Relaxed structures: BaCu3InS4

In BaCu3InS4, one In atom in 4 was replaced by Al, Zn or Cd. All runs used one cell of 36 atoms, in which the atoms and the lattice relaxed.

BaCu3InS4 (Ama2), relaxed in PBEsol:
{"group": "Ama2", "cell": {"a": 10.471, "b": 10.6, "c": 6.581}, "sites": [["Ba", "4a", 0, 0, 0.9995], ["Cu", "4b", 0.25, 0.3876, 0.2001], ["Cu", "8c", 0.1241, 0.2818, 0.9029], ["In", "4b", 0.25, 0.136, 0.4075], ["S", "4b", 0.25, 0.0961, 0.7724], ["S", "4b", 0.25, 0.424, 0.7412], ["S", "8c", 0.0725, 0.2544, 0.2389]]}

BaCu3InS4 (Ama2), relaxed in HSE06:
{"group": "Ama2", "cell": {"a": 10.643, "b": 10.81, "c": 6.69}, "sites": [["Ba", "4a", 0, 0, 0.9979], ["Cu", "4b", 0.25, 0.3899, 0.1979], ["Cu", "8c", 0.1217, 0.2828, 0.9016], ["In", "4b", 0.25, 0.1359, 0.4066], ["S", "4b", 0.25, 0.0972, 0.7657], ["S", "4b", 0.25, 0.4273, 0.7491], ["S", "8c", 0.0763, 0.2522, 0.242]]}

Al substituting for In in BaCu3InS4 (Ama2), 1 in 4, relaxed in r2SCAN:
36
Lattice="0 -0.0382 -6.6318 -10.5213 0 0 0 10.7277 0.0617" pbc="T T T"
Ba -10.473 -0.031 -6.567
Ba -5.309 -0.031 -6.567
Cu -3.967 3.009 -5.963
Cu -1.294 3.009 -5.963
In -7.891 3.848 -5.981
In -2.63 6.78 -6.008
Cu -9.211 7.629 -6.029
Cu -6.571 7.629 -6.029
S -2.63 0.989 -5.076
S -7.891 6.119 -4.953
S -9.735 2.598 -4.87
S -6.047 2.598 -4.87
S -2.63 4.528 -4.913
S -4.495 8.033 -4.916
S -0.766 8.033 -4.916
S -7.891 9.603 -4.806
Cu -2.63 9.484 -4.619
Cu -7.891 1.098 -4.41
Ba -10.52 5.356 -3.277
Ba -5.262 5.356 -3.277
In -2.63 1.421 -2.675
Cu -4.001 8.476 -2.691
Cu -1.259 8.476 -2.691
Cu -9.233 2.315 -2.608
Cu -6.549 2.315 -2.608
Al -7.891 9.294 -2.577
S -7.891 4.32 -1.752
S -2.63 6.385 -1.768
S -7.891 0.66 -1.706
S -9.641 8.13 -1.654
S -6.141 8.13 -1.654
S -4.478 2.698 -1.563
S -0.783 2.698 -1.563
S -2.63 9.888 -1.548
Cu -2.63 4.169 -1.264
Cu -7.891 6.572 -1.346

Al substituting for In in BaCu3InS4 (Ama2), 1 in 4, relaxed in PBEsol:
36
Lattice="0 -0.0358 -6.5297 -10.4331 0 0 0 10.5782 0.0577" pbc="T T T"
Ba -10.387 -0.023 -6.497
Ba -5.263 -0.023 -6.497
In -7.825 3.783 -5.896
In -2.608 6.698 -5.923
Cu -9.125 7.579 -5.905
Cu -6.524 7.579 -5.905
Cu -3.929 2.934 -5.847
Cu -1.288 2.934 -5.847
S -2.608 0.987 -5.04
S -7.825 6.043 -4.858
S -9.663 2.536 -4.788
S -5.986 2.536 -4.788
S -2.608 4.459 -4.815
S -4.469 7.945 -4.832
S -0.748 7.945 -4.832
S -7.825 9.446 -4.795
Cu -2.608 9.35 -4.571
Cu -7.825 1.065 -4.326
Ba -10.43 5.283 -3.256
Ba -5.22 5.283 -3.256
In -2.608 1.411 -2.64
Cu -3.952 8.3 -2.619
Cu -1.264 8.3 -2.619
Al -7.825 9.138 -2.558
Cu -9.151 2.331 -2.547
Cu -6.498 2.331 -2.547
S -7.825 4.254 -1.766
S -2.608 6.321 -1.789
S -7.825 0.658 -1.688
S -9.579 7.991 -1.62
S -6.071 7.991 -1.62
S -4.449 2.69 -1.531
S -0.767 2.69 -1.531
S -2.608 9.744 -1.5
Cu -2.608 4.122 -1.261
Cu -7.825 6.483 -1.334

Al substituting for In in BaCu3InS4 (Ama2), 1 in 4, relaxed in HSE06:
36
Lattice="0 -0.038 -6.6382 -10.613 0 0 0 10.7723 0.0612" pbc="T T T"
Ba -10.571 -0.032 -6.595
Ba -5.348 -0.032 -6.595
In -7.96 3.853 -5.991
In -2.653 6.823 -6.016
Cu -9.302 7.713 -5.982
Cu -6.617 7.713 -5.982
Cu -4.018 2.991 -5.939
Cu -1.288 2.991 -5.939
S -2.653 1.019 -5.079
S -2.653 4.575 -4.951
S -7.96 6.115 -4.983
S -9.796 2.605 -4.893
S -6.124 2.605 -4.893
S -4.506 8.069 -4.924
S -0.801 8.069 -4.924
S -7.96 9.61 -4.822
Cu -2.653 9.547 -4.622
Cu -7.96 1.076 -4.419
Ba -10.611 5.376 -3.303
Ba -5.309 5.376 -3.303
In -2.653 1.439 -2.678
Cu -9.328 2.348 -2.591
Cu -6.591 2.348 -2.591
Cu -4.057 8.466 -2.645
Cu -1.249 8.466 -2.645
Al -7.96 9.317 -2.584
S -7.96 4.315 -1.756
S -2.653 6.445 -1.774
S -7.96 0.643 -1.737
S -9.701 8.161 -1.653
S -6.218 8.161 -1.653
S -4.492 2.712 -1.58
S -0.814 2.712 -1.58
S -2.653 9.958 -1.579
Cu -2.653 4.213 -1.276
Cu -7.96 6.578 -1.348

Zn substituting for In in BaCu3InS4 (Ama2), 1 in 4, relaxed in r2SCAN:
36
Lattice="0 -0.0138 -6.6478 -10.4492 0 0 0 10.7723 0.0224" pbc="T T T"
Cu -3.949 3.013 -5.976
Cu -1.276 3.013 -5.976
In -7.837 3.886 -6.013
In -2.612 6.833 -6.028
Cu -9.137 7.744 -6.031
Cu -6.537 7.744 -6.031
S -2.612 1.004 -5.105
S -2.612 4.564 -4.96
S -7.837 6.159 -4.992
S -7.837 9.643 -4.969
S -9.664 2.614 -4.896
S -6.01 2.614 -4.896
S -4.457 8.108 -4.923
S -0.768 8.108 -4.923
Cu -2.612 9.55 -4.659
Cu -7.837 1.06 -4.365
Ba -10.439 5.408 -3.313
Ba -5.235 5.408 -3.313
In -2.612 1.421 -2.699
Cu -3.969 8.476 -2.675
Cu -1.256 8.476 -2.675
Zn -7.837 9.301 -2.683
Cu -9.173 2.39 -2.614
Cu -6.5 2.39 -2.614
S -7.837 0.74 -1.774
S -7.837 4.371 -1.768
S -2.612 6.409 -1.773
S -4.435 2.735 -1.583
S -0.79 2.735 -1.583
S -9.615 8.097 -1.641
S -6.059 8.097 -1.641
S -2.612 9.942 -1.585
Cu -7.837 6.627 -1.415
Cu -2.612 4.195 -1.288
Ba -10.336 10.771 0.022
Ba -5.338 10.771 0.022

Zn substituting for In in BaCu3InS4 (Ama2), 1 in 4, relaxed in PBEsol:
36
Lattice="0 -0.0149 -6.5515 -10.3515 0 0 0 10.6288 0.0242" pbc="T T T"
Cu -3.909 2.936 -5.864
Cu -1.267 2.936 -5.864
In -7.764 3.825 -5.93
In -2.588 6.749 -5.945
Cu -9.055 7.657 -5.931
Cu -6.472 7.657 -5.931
S -2.588 1 -5.068
S -2.588 4.491 -4.866
S -7.764 6.087 -4.898
S -7.764 9.5 -4.925
S -9.578 2.55 -4.812
S -5.949 2.55 -4.812
S -4.429 8.02 -4.844
S -0.747 8.02 -4.844
Cu -2.588 9.423 -4.615
Cu -7.764 1.036 -4.288
Ba -10.344 5.335 -3.287
Ba -5.184 5.335 -3.287
In -2.588 1.405 -2.662
Cu -9.085 2.402 -2.552
Cu -6.442 2.402 -2.552
Cu -3.918 8.32 -2.615
Cu -1.257 8.32 -2.615
Zn -7.764 9.169 -2.648
S -7.764 4.307 -1.779
S -2.588 6.346 -1.789
S -7.764 0.735 -1.746
S -9.533 7.979 -1.615
S -5.994 7.979 -1.615
S -4.4 2.724 -1.546
S -0.775 2.724 -1.546
S -2.588 9.799 -1.53
Cu -7.764 6.537 -1.417
Cu -2.588 4.153 -1.276
Ba -10.238 0.002 -0.023
Ba -5.29 0.002 -0.023

Cd substituting for In in BaCu3InS4 (Ama2), 1 in 4, relaxed in r2SCAN:
36
Lattice="0 0.0187 -6.7045 -10.4758 0 0 0 10.7942 -0.0302" pbc="T T T"
Cu -3.959 3.074 -6.083
Cu -1.279 3.074 -6.083
In -7.857 3.958 -6.103
In -2.619 6.862 -6.083
Cu -9.18 7.76 -6.072
Cu -6.534 7.76 -6.072
S -7.857 9.766 -5.225
S -2.619 1.021 -5.148
S -9.696 2.679 -4.973
S -6.018 2.679 -4.973
S -2.619 4.589 -5.022
S -7.857 6.218 -5.018
S -4.459 8.142 -4.957
S -0.779 8.142 -4.957
Cu -2.619 9.593 -4.709
Cu -7.857 1.166 -4.63
Ba -10.465 5.422 -3.337
Ba -5.249 5.422 -3.337
Cd -7.857 9.353 -2.781
In -2.619 1.439 -2.743
Cu -9.185 2.343 -2.738
Cu -6.528 2.343 -2.738
Cu -3.948 8.466 -2.712
Cu -1.29 8.466 -2.712
S -7.857 4.436 -1.789
S -2.619 6.405 -1.779
S -2.619 9.988 -1.661
S -7.857 0.888 -1.649
S -4.457 2.737 -1.629
S -0.781 2.737 -1.629
S -9.733 8.038 -1.593
S -5.98 8.038 -1.593
Cu -7.857 6.684 -1.429
Cu -2.619 4.185 -1.343
Ba -10.411 10.781 -0.046
Ba -5.303 10.781 -0.046

Cd substituting for In in BaCu3InS4 (Ama2), 1 in 4, relaxed in PBEsol:
36
Lattice="0 0.0161 -6.6025 -10.3805 0 0 0 10.6403 -0.026" pbc="T T T"
Cu -3.917 2.978 -5.958
Cu -1.274 2.978 -5.958
In -7.785 3.876 -6.015
In -2.595 6.778 -5.999
Cu -9.095 7.667 -5.963
Cu -6.476 7.667 -5.963
S -7.785 9.605 -5.166
S -2.595 1.026 -5.114
S -9.614 2.604 -4.88
S -5.956 2.604 -4.88
S -2.595 4.515 -4.929
S -7.785 6.126 -4.926
S -4.432 8.053 -4.877
S -0.758 8.053 -4.877
Cu -2.595 9.464 -4.659
Cu -7.785 1.133 -4.53
Ba -10.375 5.345 -3.318
Ba -5.196 5.345 -3.318
In -2.595 1.428 -2.705
Cu -9.097 2.38 -2.651
Cu -6.473 2.38 -2.651
Cu -3.904 8.31 -2.654
Cu -1.287 8.31 -2.654
Cd -7.785 9.211 -2.735
S -7.785 4.347 -1.807
S -2.595 6.338 -1.797
S -7.785 0.875 -1.615
S -4.424 2.726 -1.588
S -0.766 2.726 -1.588
S -9.65 7.906 -1.568
S -5.921 7.906 -1.568
S -2.595 9.836 -1.606
Cu -7.785 6.574 -1.437
Cu -2.595 4.139 -1.327
Ba -10.308 10.628 -0.067
Ba -5.263 10.628 -0.067

Cd substituting for In in BaCu3InS4 (Ama2), 1 in 4, relaxed in HSE06:
36
Lattice="0 0.0156 -6.7055 -10.5527 0 0 0 10.851 -0.025" pbc="T T T"
In -7.915 3.94 -6.081
In -2.638 6.929 -6.089
Cu -4.014 3.04 -6.015
Cu -1.262 3.04 -6.015
Cu -9.273 7.821 -6.046
Cu -6.556 7.821 -6.046
S -7.915 9.786 -5.292
S -2.638 1.074 -5.153
S -2.638 4.655 -5.071
S -7.915 6.21 -5.058
S -9.733 2.668 -4.972
S -6.096 2.668 -4.972
S -4.463 8.201 -4.972
S -0.813 8.201 -4.972
Cu -2.638 9.69 -4.739
Cu -7.915 1.078 -4.371
Ba -5.277 5.456 -3.383
Ba 0 5.456 -3.383
Cd -7.915 9.295 -2.854
In -2.638 1.461 -2.745
Cu -3.989 8.469 -2.67
Cu -1.287 8.469 -2.67
Cu -9.293 2.49 -2.634
Cu -6.536 2.49 -2.634
S -7.915 0.83 -1.83
S -7.915 4.395 -1.786
S -2.638 6.494 -1.789
S -2.638 10.069 -1.689
S -4.443 2.775 -1.624
S -0.833 2.775 -1.624
S -9.775 8.047 -1.615
S -6.054 8.047 -1.615
Cu -7.915 6.651 -1.426
Cu -2.638 4.265 -1.317
Ba -10.449 0.001 -0.054
Ba -5.38 0.001 -0.054
